Relaxed structures from a DFT study of Ag on W's site in WS2 (P63/mmc)

They can include metastable forms and reference structures, such as a clean host or a free molecule. Learned potentials proposed many of the starting structures, and made any amorphous part.

A periodic cell (WS2), relaxed in r2SCAN+rVV10:
{"group": "P2_1/m", "cell": {"a": 3.17, "b": 12.494, "c": 3.17, "beta": 120.0}, "sites": [["S", "4f", 0.3337, 0.6253, 0.6664], ["W", "2e", 0.3348, 0.25, 0.666]]}

A periodic cell (1 Ag, 36 S and 17 W atoms, charge -3), relaxed in r2SCAN+rVV10:
54
Lattice="9.5115 0 0 4.7557 8.2372 0 0 0 12.4942" pbc="T T T"
S 1.735 0.771 1.486
S 7.866 0.87 1.546
S 9.472 3.89 1.468
S 7.954 6.43 1.532
S 11.102 6.428 1.542
S 4.768 0.923 1.571
S 3.142 3.647 1.587
S 6.348 3.661 1.576
S 4.758 6.415 1.589
W 3.177 1.786 3.126
W 6.332 1.82 3.12
Ag 9.807 2.004 3.118
W 4.745 4.567 3.124
W 11.063 4.638 3.12
W 7.921 4.666 3.116
W 6.417 7.265 3.131
W 9.518 7.313 3.123
W 12.646 7.295 3.126
S 4.774 0.92 4.677
S 7.873 0.869 4.693
S 3.138 3.652 4.66
S 6.353 3.658 4.663
S 4.758 6.41 4.668
S 7.96 6.419 4.713
S 11.1 6.421 4.703
S 1.755 0.76 4.784
S 9.471 3.867 4.755
S 3.175 1.835 7.803
S 6.352 1.83 7.803
S 9.518 1.834 7.809
S 4.764 4.581 7.808
S 7.933 4.582 7.805
S 11.1 4.579 7.801
S 6.349 7.325 7.805
S 9.519 7.326 7.807
S 12.685 7.328 7.801
W 1.601 0.92 9.37
W 4.768 0.93 9.369
W 7.934 0.92 9.37
W 3.176 3.667 9.37
W 6.356 3.664 9.37
W 9.523 3.676 9.37
W 4.766 6.42 9.371
W 7.934 6.413 9.37
W 11.113 6.407 9.371
S 3.176 1.832 10.937
S 6.35 1.83 10.94
S 9.518 1.835 10.93
S 4.763 4.58 10.932
S 7.931 4.581 10.934
S 11.103 4.579 10.939
S 6.35 7.328 10.936
S 9.52 7.325 10.934
S 12.686 7.33 10.938

A periodic cell (1 Ag, 36 S and 17 W atoms, charge -3, atomic moments summing to 1.6 μB), relaxed in r2SCAN+rVV10:
54
Lattice="9.5115 0 0 4.7557 8.2372 0 0 0 12.4942" pbc="T T T"
S 9.48 3.899 1.449
S 1.709 0.792 1.495
S 4.758 0.907 1.54
S 7.87 0.872 1.542
S 7.934 6.429 1.531
S 11.094 6.434 1.541
S 3.127 3.631 1.59
S 6.349 3.649 1.575
S 4.752 6.387 1.573
W 3.192 1.758 3.124
W 6.3 1.796 3.111
Ag 9.703 2.021 3.137
W 4.738 4.551 3.119
W 11.05 4.643 3.118
W 7.913 4.658 3.114
W 6.375 7.248 3.124
W 9.506 7.327 3.118
W 12.653 7.276 3.119
S 4.771 0.906 4.697
S 7.883 0.872 4.679
S 3.127 3.635 4.65
S 6.354 3.646 4.652
S 4.748 6.384 4.67
S 7.939 6.422 4.706
S 11.095 6.432 4.695
S 1.726 0.781 4.767
S 9.482 3.901 4.786
S 3.167 1.823 7.803
S 6.339 1.822 7.801
S 9.508 1.827 7.804
S 4.751 4.573 7.805
S 7.921 4.572 7.804
S 11.091 4.573 7.802
S 6.334 7.319 7.804
S 9.506 7.321 7.803
S 12.677 7.324 7.798
W 1.587 0.914 9.367
W 4.758 0.916 9.369
W 7.927 0.916 9.368
W 3.17 3.659 9.368
W 6.341 3.656 9.368
W 9.511 3.664 9.368
W 4.753 6.409 9.368
W 7.924 6.407 9.368
W 11.1 6.408 9.366
S 3.165 1.823 10.935
S 6.341 1.821 10.939
S 9.508 1.827 10.932
S 4.752 4.571 10.931
S 7.92 4.571 10.93
S 11.092 4.574 10.931
S 6.335 7.319 10.933
S 9.509 7.316 10.933
S 12.676 7.322 10.934

A periodic cell (1 Ag, 36 S and 17 W atoms, charge -1), relaxed in r2SCAN+rVV10:
54
Lattice="9.5115 0 0 4.7557 8.2372 0 0 0 12.4942" pbc="T T T"
S 1.818 0.731 1.431
S 9.47 3.956 1.435
S 7.944 6.417 1.521
S 4.808 0.909 1.573
S 7.913 0.906 1.637
S 3.13 3.64 1.577
S 6.334 3.641 1.598
S 4.735 6.406 1.597
S 11.116 6.456 1.573
Ag 9.729 1.956 2.869
W 3.172 1.747 3.095
W 4.727 4.556 3.135
W 11.024 4.619 3.097
W 7.873 4.666 3.134
W 6.392 7.226 3.132
W 9.503 7.317 3.131
W 6.312 1.814 3.175
W 12.654 7.3 3.177
S 3.099 3.619 4.638
S 1.704 0.785 4.713
S 4.73 0.905 4.693
S 6.33 3.664 4.696
S 9.464 3.836 4.716
S 4.754 6.391 4.695
S 7.943 6.417 4.737
S 11.073 6.391 4.695
S 7.831 0.855 4.754
S 3.165 1.826 7.787
S 6.337 1.826 7.784
S 9.509 1.827 7.787
S 4.748 4.571 7.788
S 7.921 4.571 7.785
S 11.09 4.572 7.785
S 6.335 7.32 7.787
S 9.508 7.321 7.786
S 12.677 7.321 7.782
W 1.587 0.915 9.349
W 4.757 0.918 9.347
W 7.928 0.917 9.345
W 3.169 3.661 9.348
W 6.341 3.661 9.346
W 9.512 3.664 9.347
W 4.755 6.408 9.345
W 7.926 6.407 9.344
W 11.099 6.407 9.345
S 3.167 1.825 10.909
S 6.338 1.825 10.906
S 9.506 1.827 10.907
S 4.75 4.572 10.905
S 7.919 4.573 10.902
S 11.092 4.574 10.906
S 6.336 7.315 10.904
S 9.508 7.316 10.903
S 12.677 7.319 10.904

A periodic cell (1 Ag, 36 S and 17 W atoms, charge -1, atomic moments summing to 1.7 μB), relaxed in r2SCAN+rVV10:
54
Lattice="9.5115 0 0 4.7557 8.2372 0 0 0 12.4942" pbc="T T T"
S 1.757 0.782 1.467
S 7.785 0.823 1.494
S 9.49 3.884 1.479
S 7.941 6.417 1.546
S 4.768 0.914 1.573
S 6.357 3.65 1.589
S 3.154 3.655 1.58
S 4.756 6.412 1.585
S 11.094 6.418 1.561
Ag 9.563 1.877 2.912
W 3.168 1.789 3.114
W 6.324 1.799 3.139
W 4.749 4.566 3.127
W 7.936 4.636 3.133
W 11.065 4.61 3.124
W 6.394 7.29 3.128
W 9.507 7.317 3.127
W 12.644 7.306 3.129
S 1.701 0.809 4.726
S 7.812 0.842 4.735
S 4.743 0.917 4.676
S 3.148 3.646 4.663
S 6.355 3.652 4.676
S 9.493 3.833 4.739
S 4.755 6.416 4.67
S 7.941 6.418 4.711
S 11.094 6.412 4.688
S 3.168 1.827 7.791
S 6.34 1.826 7.789
S 9.511 1.828 7.792
S 4.754 4.574 7.792
S 7.925 4.574 7.79
S 11.093 4.574 7.789
S 6.339 7.322 7.791
S 9.51 7.321 7.791
S 12.68 7.322 7.789
W 7.928 6.409 9.35
W 11.102 6.409 9.349
W 1.59 0.917 9.353
W 4.76 0.919 9.351
W 7.929 0.917 9.351
W 3.173 3.663 9.351
W 6.345 3.662 9.35
W 9.515 3.665 9.351
W 4.759 6.41 9.351
S 3.17 1.828 10.913
S 6.339 1.827 10.911
S 9.509 1.829 10.912
S 4.755 4.573 10.91
S 7.923 4.574 10.909
S 11.095 4.575 10.909
S 6.34 7.318 10.911
S 9.51 7.318 10.909
S 12.679 7.319 10.91

A periodic cell (1 Ag, 36 S and 17 W atoms, charge -1, atomic moments summing to 3.2 μB), relaxed in r2SCAN+rVV10:
54
Lattice="9.5115 0 0 4.7557 8.2372 0 0 0 12.4942" pbc="T T T"
S 1.719 0.84 1.505
S 7.786 0.838 1.468
S 4.76 0.899 1.531
S 9.511 3.805 1.513
S 7.942 6.416 1.537
S 11.085 6.418 1.535
S 3.151 3.652 1.575
S 6.352 3.668 1.565
S 4.764 6.41 1.564
Ag 9.412 1.726 3.05
W 3.214 1.795 3.119
W 6.293 1.813 3.105
W 4.75 4.571 3.112
W 7.931 4.625 3.116
W 11.082 4.627 3.122
W 6.386 7.296 3.111
W 9.513 7.323 3.115
W 12.644 7.29 3.105
S 1.709 0.846 4.717
S 4.774 0.899 4.694
S 7.83 0.863 4.707
S 3.158 3.655 4.66
S 6.352 3.661 4.656
S 9.51 3.81 4.724
S 4.76 6.414 4.655
S 7.94 6.419 4.692
S 11.094 6.431 4.692
S 3.172 1.83 7.796
S 6.342 1.831 7.798
S 9.513 1.831 7.796
S 4.757 4.577 7.796
S 7.927 4.576 7.795
S 11.096 4.576 7.794
S 6.341 7.323 7.796
S 9.512 7.323 7.797
S 12.683 7.324 7.796
W 1.592 0.921 9.356
W 4.762 0.921 9.357
W 7.934 0.921 9.357
W 3.177 3.666 9.355
W 6.347 3.667 9.356
W 9.518 3.667 9.356
W 4.762 6.412 9.357
W 7.931 6.411 9.356
W 11.104 6.411 9.355
S 3.171 1.831 10.916
S 6.343 1.831 10.917
S 9.513 1.832 10.917
S 4.756 4.576 10.916
S 7.928 4.576 10.916
S 11.098 4.577 10.915
S 6.343 7.322 10.916
S 9.512 7.32 10.915
S 12.683 7.322 10.915

A periodic cell (1 Ag, 36 S and 17 W atoms, charge +1), relaxed in r2SCAN+rVV10:
54
Lattice="9.5115 0 0 4.7557 8.2372 0 0 0 12.4942" pbc="T T T"
S 1.787 0.781 1.465
S 7.76 0.817 1.49
S 9.496 3.905 1.47
S 4.778 0.908 1.59
S 6.361 3.649 1.617
S 3.16 3.654 1.591
S 4.759 6.422 1.612
S 7.936 6.412 1.57
S 11.094 6.423 1.583
Ag 9.529 1.841 2.733
W 3.17 1.779 3.124
W 4.751 4.568 3.149
W 11.056 4.604 3.128
W 6.329 1.784 3.172
W 7.949 4.629 3.166
W 6.399 7.31 3.163
W 9.511 7.322 3.151
W 12.636 7.327 3.153
S 1.671 0.828 4.728
S 4.737 0.919 4.701
S 7.837 0.862 4.744
S 3.138 3.642 4.675
S 6.356 3.652 4.705
S 9.491 3.795 4.738
S 4.753 6.421 4.697
S 7.939 6.413 4.736
S 11.095 6.401 4.703
S 3.169 1.825 7.784
S 6.341 1.824 7.783
S 9.512 1.828 7.787
S 4.755 4.574 7.781
S 7.928 4.574 7.783
S 11.093 4.573 7.782
S 6.341 7.323 7.784
S 9.509 7.321 7.784
S 12.682 7.324 7.782
W 1.59 0.918 9.345
W 4.759 0.918 9.342
W 7.93 0.919 9.344
W 3.175 3.663 9.338
W 6.345 3.663 9.336
W 9.515 3.665 9.343
W 4.76 6.41 9.339
W 7.929 6.41 9.339
W 11.101 6.41 9.338
S 3.171 1.831 10.901
S 6.339 1.832 10.899
S 9.51 1.831 10.906
S 4.755 4.574 10.897
S 7.921 4.577 10.897
S 11.099 4.577 10.897
S 6.34 7.318 10.899
S 9.511 7.318 10.9
S 12.68 7.318 10.897

A periodic cell (1 Ag, 36 S and 17 W atoms, charge +1, atomic moments summing to 1.6 μB), relaxed in r2SCAN+rVV10:
54
Lattice="9.5115 0 0 4.7557 8.2372 0 0 0 12.4942" pbc="T T T"
S 1.735 0.8 1.497
S 7.859 0.877 1.533
S 9.486 3.86 1.503
S 7.952 6.423 1.512
S 11.096 6.426 1.548
S 4.77 0.909 1.55
S 3.128 3.637 1.582
S 6.347 3.663 1.566
S 4.757 6.399 1.558
W 3.18 1.768 3.121
W 6.315 1.82 3.118
W 4.739 4.562 3.116
W 11.043 4.619 3.12
W 7.902 4.661 3.121
W 6.393 7.254 3.107
W 9.512 7.326 3.117
W 12.662 7.297 3.111
Ag 9.505 1.822 3.159
S 1.74 0.802 4.732
S 4.774 0.908 4.686
S 7.859 0.873 4.695
S 3.13 3.641 4.655
S 6.345 3.663 4.67
S 4.758 6.402 4.666
S 7.946 6.431 4.72
S 11.099 6.433 4.684
S 9.491 3.881 4.752
S 3.171 1.827 7.814
S 6.339 1.828 7.814
S 9.512 1.829 7.811
S 4.754 4.575 7.813
S 7.925 4.576 7.811
S 11.095 4.575 7.81
S 6.34 7.32 7.814
S 9.509 7.323 7.814
S 12.682 7.322 7.811
W 1.591 0.919 9.37
W 4.76 0.92 9.371
W 7.933 0.921 9.368
W 3.175 3.665 9.369
W 6.346 3.666 9.368
W 9.516 3.667 9.367
W 4.761 6.412 9.37
W 7.931 6.411 9.369
W 11.102 6.411 9.367
S 3.168 1.829 10.927
S 6.342 1.83 10.926
S 9.511 1.832 10.925
S 4.753 4.575 10.925
S 7.925 4.576 10.924
S 11.094 4.577 10.924
S 6.34 7.321 10.926
S 9.511 7.319 10.924
S 12.679 7.322 10.924

A periodic cell (1 Ag, 36 S and 17 W atoms, charge -2, atomic moments summing to 0.8 μB), relaxed in r2SCAN+rVV10:
54
Lattice="9.5115 0 0 4.7557 8.2372 0 0 0 12.4942" pbc="T T T"
S 1.722 0.775 1.49
S 7.865 0.866 1.54
S 9.473 3.902 1.467
S 7.94 6.427 1.526
S 4.761 0.916 1.56
S 3.125 3.634 1.588
S 6.35 3.649 1.576
S 4.749 6.387 1.569
S 11.098 6.427 1.552
W 3.166 1.761 3.12
W 6.325 1.804 3.115
Ag 9.707 2.013 3.136
W 4.737 4.552 3.119
W 11.041 4.628 3.121
W 7.911 4.666 3.12
W 6.383 7.245 3.118
W 9.505 7.324 3.118
W 12.662 7.29 3.116
S 4.768 0.915 4.678
S 7.872 0.866 4.689
S 3.127 3.635 4.653
S 6.35 3.647 4.659
S 4.748 6.388 4.666
S 7.94 6.428 4.712
S 11.1 6.43 4.684
S 1.73 0.77 4.755
S 9.474 3.91 4.78
S 3.166 1.825 7.805
S 6.338 1.824 7.804
S 9.508 1.827 7.807
S 4.75 4.572 7.808
S 7.921 4.573 7.805
S 11.091 4.574 7.804
S 6.336 7.319 7.806
S 9.506 7.32 7.807
S 12.676 7.322 7.803
W 1.588 0.914 9.368
W 4.757 0.918 9.368
W 7.926 0.915 9.368
W 3.168 3.659 9.368
W 6.342 3.659 9.368
W 9.512 3.665 9.367
W 4.755 6.409 9.368
W 7.924 6.406 9.368
W 11.1 6.407 9.367
S 3.165 1.823 10.932
S 6.339 1.823 10.933
S 9.507 1.828 10.928
S 4.75 4.571 10.928
S 7.921 4.572 10.928
S 11.092 4.573 10.93
S 6.337 7.318 10.931
S 9.508 7.317 10.929
S 12.677 7.32 10.931

A periodic cell (1 Ag, 36 S and 17 W atoms, charge -2, atomic moments summing to 2.4 μB), relaxed in r2SCAN+rVV10:
54
Lattice="9.5115 0 0 4.7557 8.2372 0 0 0 12.4942" pbc="T T T"
S 1.727 0.813 1.502
S 4.781 0.904 1.533
S 9.494 3.845 1.498
S 7.954 6.425 1.527
S 11.093 6.431 1.539
S 7.874 0.883 1.572
S 3.147 3.65 1.587
S 6.352 3.661 1.58
S 4.761 6.405 1.574
W 3.227 1.778 3.12
W 6.292 1.816 3.126
Ag 9.795 1.983 3.123
W 4.75 4.569 3.123
W 11.076 4.648 3.123
W 7.896 4.667 3.125
W 6.396 7.244 3.122
W 9.514 7.327 3.123
W 12.653 7.283 3.121
S 1.72 0.814 4.739
S 4.771 0.901 4.713
S 7.873 0.883 4.675
S 3.148 3.648 4.657
S 6.351 3.663 4.669
S 9.494 3.846 4.748
S 4.759 6.406 4.67
S 7.952 6.429 4.719
S 11.099 6.435 4.706
S 3.178 1.834 7.809
S 6.349 1.832 7.806
S 9.518 1.835 7.808
S 4.762 4.581 7.809
S 7.933 4.58 7.809
S 11.102 4.581 7.807
S 6.346 7.326 7.81
S 9.519 7.328 7.809
S 12.688 7.33 7.806
W 1.598 0.924 9.37
W 4.769 0.925 9.371
W 7.939 0.925 9.37
W 3.182 3.669 9.37
W 6.352 3.667 9.37
W 9.524 3.671 9.37
W 4.765 6.416 9.37
W 7.938 6.415 9.37
W 11.111 6.415 9.369
S 3.177 1.833 10.934
S 6.351 1.832 10.934
S 9.518 1.835 10.932
S 4.762 4.579 10.931
S 7.932 4.579 10.93
S 11.103 4.581 10.931
S 6.347 7.326 10.93
S 9.52 7.325 10.931
S 12.688 7.328 10.934

A periodic cell (1 Ag, 36 S and 17 W atoms, atomic moments summing to 0.7 μB), relaxed in r2SCAN+rVV10:
54
Lattice="9.5115 0 0 4.7557 8.2372 0 0 0 12.4942" pbc="T T T"
S 1.684 0.813 1.526
S 4.775 0.906 1.549
S 9.497 3.932 1.477
S 7.94 6.435 1.523
S 11.092 6.433 1.546
S 7.913 0.843 1.569
S 3.117 3.619 1.591
S 6.375 3.634 1.585
S 4.758 6.338 1.551
W 3.172 1.737 3.117
W 6.33 1.782 3.124
W 4.746 4.524 3.122
W 11.054 4.637 3.128
W 7.924 4.683 3.132
W 6.343 7.226 3.11
W 12.69 7.236 3.117
W 9.508 7.337 3.122
Ag 9.398 2.082 3.156
S 1.668 0.824 4.692
S 7.909 0.841 4.673
S 4.769 0.907 4.694
S 3.122 3.614 4.654
S 6.369 3.634 4.668
S 4.761 6.345 4.68
S 7.929 6.45 4.72
S 11.098 6.442 4.699
S 9.498 3.96 4.801
S 3.17 1.824 7.812
S 6.342 1.823 7.813
S 9.513 1.826 7.812
S 4.755 4.569 7.814
S 7.924 4.572 7.814
S 11.098 4.572 7.813
S 6.34 7.318 7.814
S 9.511 7.32 7.814
S 12.684 7.318 7.814
W 1.592 0.915 9.373
W 4.761 0.916 9.372
W 7.934 0.916 9.372
W 3.176 3.659 9.372
W 6.346 3.659 9.371
W 9.517 3.663 9.37
W 4.763 6.405 9.371
W 7.931 6.408 9.372
W 11.104 6.407 9.371
S 3.171 1.824 10.932
S 6.342 1.823 10.931
S 9.512 1.828 10.931
S 4.755 4.568 10.93
S 7.925 4.572 10.927
S 11.098 4.572 10.928
S 6.341 7.316 10.931
S 9.513 7.317 10.929
S 12.684 7.316 10.929

A periodic cell (1 Ag, 36 S and 17 W atoms, atomic moments summing to 2.4 μB), relaxed in r2SCAN+rVV10:
54
Lattice="9.5115 0 0 4.7557 8.2372 0 0 0 12.4942" pbc="T T T"
S 1.726 0.828 1.505
S 7.792 0.845 1.49
S 4.758 0.904 1.54
S 9.499 3.818 1.512
S 7.946 6.42 1.522
S 11.086 6.414 1.539
S 3.158 3.658 1.566
S 6.354 3.663 1.562
S 4.759 6.419 1.56
Ag 9.453 1.693 3.096
W 3.196 1.804 3.111
W 6.302 1.817 3.109
W 4.754 4.577 3.109
W 7.933 4.639 3.111
W 11.075 4.611 3.112
W 6.398 7.289 3.109
W 9.51 7.319 3.11
W 12.643 7.299 3.107
S 1.727 0.825 4.716
S 4.759 0.904 4.68
S 7.803 0.853 4.716
S 3.16 3.658 4.655
S 6.354 3.662 4.658
S 9.5 3.82 4.711
S 4.759 6.419 4.656
S 7.946 6.42 4.698
S 11.09 6.416 4.68
S 3.171 1.831 7.799
S 6.34 1.831 7.799
S 9.512 1.831 7.797
S 4.756 4.577 7.798
S 7.926 4.577 7.797
S 11.096 4.577 7.796
S 6.341 7.323 7.798
S 9.511 7.324 7.799
S 12.682 7.323 7.798
W 1.591 0.921 9.357
W 4.761 0.922 9.357
W 7.933 0.922 9.357
W 3.176 3.667 9.356
W 6.347 3.668 9.356
W 9.517 3.668 9.355
W 4.762 6.413 9.356
W 7.931 6.412 9.356
W 11.103 6.412 9.355
S 3.17 1.831 10.915
S 6.341 1.831 10.915
S 9.512 1.833 10.915
S 4.756 4.577 10.914
S 7.927 4.577 10.914
S 11.096 4.577 10.914
S 6.342 7.322 10.914
S 9.512 7.322 10.914
S 12.681 7.322 10.914

A periodic cell (1 Ag, 36 S and 17 W atoms, charge -4, atomic moments summing to 0.8 μB), relaxed in r2SCAN+rVV10:
54
Lattice="9.5115 0 0 4.7557 8.2372 0 0 0 12.4942" pbc="T T T"
S 1.744 0.784 1.481
S 4.772 0.918 1.547
S 9.481 3.886 1.463
S 7.958 6.434 1.533
S 11.107 6.433 1.542
S 7.871 0.886 1.552
S 3.152 3.65 1.587
S 6.355 3.665 1.576
S 4.766 6.421 1.589
W 3.21 1.786 3.125
W 6.306 1.817 3.119
Ag 9.8 1.993 3.121
W 4.754 4.573 3.123
W 11.077 4.643 3.12
W 7.927 4.67 3.115
W 6.42 7.271 3.131
W 9.52 7.324 3.123
W 12.649 7.293 3.129
S 4.779 0.915 4.699
S 7.873 0.878 4.696
S 3.15 3.654 4.658
S 6.362 3.663 4.659
S 4.766 6.413 4.671
S 7.963 6.424 4.713
S 11.104 6.424 4.704
S 1.759 0.775 4.786
S 9.48 3.868 4.762
S 3.183 1.837 7.8
S 6.357 1.832 7.798
S 9.525 1.84 7.806
S 4.772 4.587 7.803
S 7.937 4.585 7.804
S 11.108 4.583 7.8
S 6.351 7.327 7.802
S 9.527 7.333 7.803
S 12.691 7.336 7.794
W 1.608 0.921 9.369
W 4.773 0.933 9.371
W 7.94 0.925 9.37
W 3.186 3.671 9.37
W 6.358 3.662 9.369
W 9.529 3.681 9.371
W 4.767 6.424 9.371
W 7.941 6.419 9.37
W 11.12 6.413 9.37
S 3.181 1.836 10.941
S 6.358 1.832 10.947
S 9.525 1.839 10.932
S 4.773 4.586 10.937
S 7.934 4.584 10.935
S 11.11 4.584 10.939
S 6.353 7.33 10.938
S 9.528 7.33 10.938
S 12.691 7.337 10.941

A periodic cell (1 Ag, 36 S and 17 W atoms, charge +1), relaxed in r2SCAN+rVV10:
54
Lattice="9.5115 0 0 4.7557 8.2372 0 0 0 12.4942" pbc="T T T"
S 1.694 0.797 1.483
S 7.774 0.804 1.47
S 4.724 6.401 1.542
S 7.907 6.397 1.529
S 11.022 6.353 1.55
S 4.739 0.904 1.565
S 3.089 3.631 1.593
S 6.312 3.638 1.579
S 9.438 3.756 1.558
W 12.586 7.314 3.047
W 3.139 1.767 3.12
W 6.284 1.786 3.139
W 4.705 4.561 3.114
W 7.894 4.621 3.118
W 6.367 7.294 3.086
W 9.473 7.308 3.116
W 11.006 4.598 3.167
Ag 9.464 1.817 3.333
S 4.709 6.434 4.623
S 7.77 0.849 4.717
S 4.711 0.895 4.681
S 3.116 3.637 4.673
S 6.305 3.656 4.67
S 7.893 6.407 4.7
S 11.079 6.448 4.678
S 1.707 0.792 4.751
S 9.474 3.887 4.808
S 3.184 1.825 7.827
S 6.35 1.824 7.826
S 9.523 1.824 7.822
S 4.765 4.573 7.826
S 7.935 4.573 7.827
S 11.108 4.573 7.824
S 6.35 7.314 7.828
S 9.521 7.318 7.827
S 12.694 7.317 7.827
W 1.601 0.915 9.384
W 4.772 0.915 9.386
W 7.941 0.915 9.383
W 3.185 3.661 9.385
W 6.355 3.661 9.383
W 9.527 3.662 9.381
W 4.77 6.407 9.388
W 7.94 6.406 9.385
W 11.112 6.407 9.383
S 3.179 1.825 10.943
S 6.353 1.827 10.941
S 9.522 1.828 10.941
S 4.765 4.571 10.943
S 7.937 4.571 10.941
S 11.106 4.572 10.94
S 6.352 7.319 10.941
S 9.522 7.316 10.942
S 12.688 7.321 10.943

A periodic cell (1 Ag, 36 S and 17 W atoms, charge +1), relaxed in r2SCAN+rVV10:
54
Lattice="9.5115 0 0 4.7557 8.2372 0 0 0 12.4942" pbc="T T T"
S 1.699 0.837 1.522
S 7.887 0.807 1.535
S 9.499 3.886 1.498
S 7.926 6.446 1.531
S 11.065 6.4 1.538
S 4.795 0.91 1.556
S 3.124 3.629 1.593
S 6.372 3.627 1.598
S 4.777 6.36 1.556
Ag 9.363 2.005 3.013
W 3.174 1.745 3.107
W 4.748 4.542 3.124
W 11.062 4.641 3.148
W 7.938 4.669 3.127
W 6.37 7.253 3.144
W 9.512 7.337 3.127
W 12.664 7.261 3.07
W 6.324 1.778 3.163
S 1.666 0.803 4.711
S 4.734 0.907 4.702
S 7.882 0.881 4.695
S 3.129 3.621 4.664
S 6.367 3.651 4.681
S 4.744 6.382 4.665
S 7.954 6.418 4.723
S 11.118 6.469 4.699
S 9.515 3.923 4.79
S 3.174 1.826 7.814
S 6.345 1.822 7.81
S 9.514 1.827 7.813
S 4.756 4.572 7.813
S 7.925 4.574 7.817
S 11.101 4.575 7.814
S 6.341 7.317 7.815
S 9.513 7.32 7.815
S 12.687 7.32 7.816
W 1.593 0.918 9.373
W 4.764 0.917 9.372
W 7.933 0.917 9.373
W 3.178 3.66 9.371
W 6.347 3.66 9.37
W 9.519 3.663 9.37
W 4.762 6.406 9.376
W 7.931 6.409 9.373
W 11.105 6.411 9.372
S 3.174 1.827 10.931
S 6.344 1.826 10.93
S 9.514 1.83 10.932
S 4.757 4.569 10.931
S 7.925 4.574 10.927
S 11.101 4.574 10.927
S 6.343 7.319 10.929
S 9.514 7.318 10.929
S 12.682 7.321 10.932

A periodic cell (1 Ag, 36 S and 17 W atoms, charge -1), relaxed in r2SCAN+rVV10:
54
Lattice="9.5115 0 0 4.7557 8.2372 0 0 0 12.4942" pbc="T T T"
S 1.873 0.731 1.381
S 9.442 3.848 1.513
S 4.807 0.923 1.586
S 7.855 0.953 1.622
S 3.095 3.67 1.589
S 6.272 3.688 1.603
S 7.937 6.393 1.55
S 4.715 6.471 1.614
S 11.089 6.45 1.578
Ag 9.766 1.766 2.893
W 3.164 1.765 3.097
W 4.687 4.604 3.145
W 10.992 4.632 3.128
W 6.414 7.294 3.133
W 9.499 7.319 3.143
W 6.275 1.874 3.187
W 7.83 4.635 3.157
W 12.604 7.366 3.175
S 4.716 0.922 4.702
S 3.074 3.642 4.653
S 6.26 3.709 4.724
S 9.447 3.778 4.71
S 7.928 6.411 4.733
S 11.063 6.416 4.712
S 4.729 6.468 4.682
S 1.738 0.788 4.757
S 7.793 0.905 4.767
S 3.153 1.828 7.808
S 6.323 1.829 7.805
S 9.497 1.827 7.806
S 4.733 4.575 7.806
S 7.909 4.572 7.805
S 11.077 4.574 7.805
S 6.322 7.319 7.808
S 9.495 7.322 7.806
S 12.662 7.323 7.804
W 1.573 0.915 9.37
W 4.744 0.918 9.368
W 7.913 0.918 9.366
W 3.154 3.663 9.367
W 6.325 3.663 9.366
W 9.498 3.663 9.367
W 4.738 6.408 9.366
W 7.912 6.406 9.365
W 11.084 6.408 9.367
S 3.156 1.829 10.928
S 6.325 1.829 10.928
S 9.494 1.827 10.931
S 4.736 4.574 10.928
S 7.907 4.573 10.925
S 11.078 4.575 10.928
S 6.322 7.313 10.925
S 9.495 7.318 10.927
S 12.663 7.322 10.929

A periodic cell (1 Ag, 36 S and 17 W atoms, charge -1), relaxed in r2SCAN+rVV10:
54
Lattice="9.5115 0 0 4.7557 8.2372 0 0 0 12.4942" pbc="T T T"
S 9.484 3.967 1.433
S 7.87 0.825 1.512
S 7.92 6.449 1.535
S 1.638 0.824 1.556
S 4.757 0.916 1.558
S 3.112 3.614 1.599
S 6.38 3.629 1.579
S 4.756 6.331 1.555
S 11.098 6.422 1.56
W 3.154 1.739 3.129
W 6.352 1.765 3.104
W 4.745 4.516 3.12
W 11.034 4.625 3.137
W 7.946 4.669 3.112
W 6.33 7.229 3.127
W 9.504 7.34 3.119
W 12.694 7.255 3.103
Ag 9.545 2.132 3.151
S 6.386 3.621 4.646
S 1.686 0.794 4.74
S 4.778 0.917 4.679
S 7.921 0.854 4.66
S 3.124 3.614 4.659
S 4.745 6.335 4.68
S 7.927 6.436 4.709
S 11.114 6.452 4.676
S 9.497 3.984 4.831
S 3.169 1.823 7.812
S 6.341 1.821 7.811
S 9.51 1.825 7.812
S 4.753 4.568 7.814
S 7.922 4.572 7.814
S 11.096 4.572 7.812
S 6.338 7.317 7.813
S 9.51 7.319 7.814
S 12.682 7.319 7.812
W 1.59 0.914 9.372
W 4.76 0.916 9.373
W 7.931 0.914 9.373
W 3.174 3.657 9.373
W 6.345 3.657 9.373
W 9.515 3.663 9.371
W 4.76 6.405 9.373
W 7.928 6.407 9.372
W 11.103 6.407 9.372
S 3.168 1.822 10.934
S 6.341 1.821 10.935
S 9.511 1.827 10.932
S 4.754 4.567 10.931
S 7.923 4.571 10.929
S 11.096 4.572 10.93
S 6.339 7.317 10.933
S 9.511 7.316 10.932
S 12.681 7.316 10.933

A periodic cell (1 Ag, 36 S and 17 W atoms, charge -2, atomic moments summing to 0.8 μB), relaxed in r2SCAN+rVV10:
54
Lattice="9.5115 0 0 4.7557 8.2372 0 0 0 12.4942" pbc="T T T"
S 1.789 0.74 1.437
S 9.467 3.932 1.439
S 7.946 6.419 1.534
S 4.79 0.911 1.57
S 7.874 0.879 1.597
S 3.14 3.645 1.578
S 6.339 3.644 1.593
S 4.739 6.408 1.595
S 11.106 6.444 1.561
Ag 9.73 1.962 2.929
W 3.173 1.764 3.103
W 4.734 4.559 3.131
W 11.042 4.623 3.104
W 7.899 4.656 3.125
W 6.395 7.25 3.125
W 9.505 7.315 3.129
W 6.31 1.812 3.159
W 12.645 7.292 3.161
S 3.115 3.631 4.643
S 1.698 0.791 4.718
S 7.83 0.849 4.742
S 4.736 0.909 4.691
S 6.339 3.661 4.684
S 9.47 3.824 4.717
S 4.755 6.398 4.684
S 7.941 6.416 4.72
S 11.077 6.395 4.7
S 3.164 1.825 7.786
S 6.338 1.824 7.783
S 9.508 1.827 7.789
S 4.749 4.572 7.789
S 7.923 4.571 7.785
S 11.089 4.572 7.785
S 6.336 7.321 7.786
S 9.507 7.321 7.786
S 12.675 7.322 7.781
W 4.757 0.919 9.348
W 7.926 0.915 9.347
W 3.168 3.659 9.349
W 6.342 3.66 9.348
W 9.512 3.665 9.35
W 4.755 6.409 9.347
W 7.924 6.406 9.346
W 11.1 6.407 9.346
W 1.588 0.914 9.351
S 3.167 1.824 10.913
S 6.339 1.824 10.911
S 9.506 1.827 10.911
S 4.751 4.572 10.908
S 7.92 4.573 10.908
S 11.092 4.574 10.91
S 6.337 7.316 10.91
S 9.507 7.316 10.908
S 12.676 7.32 10.909
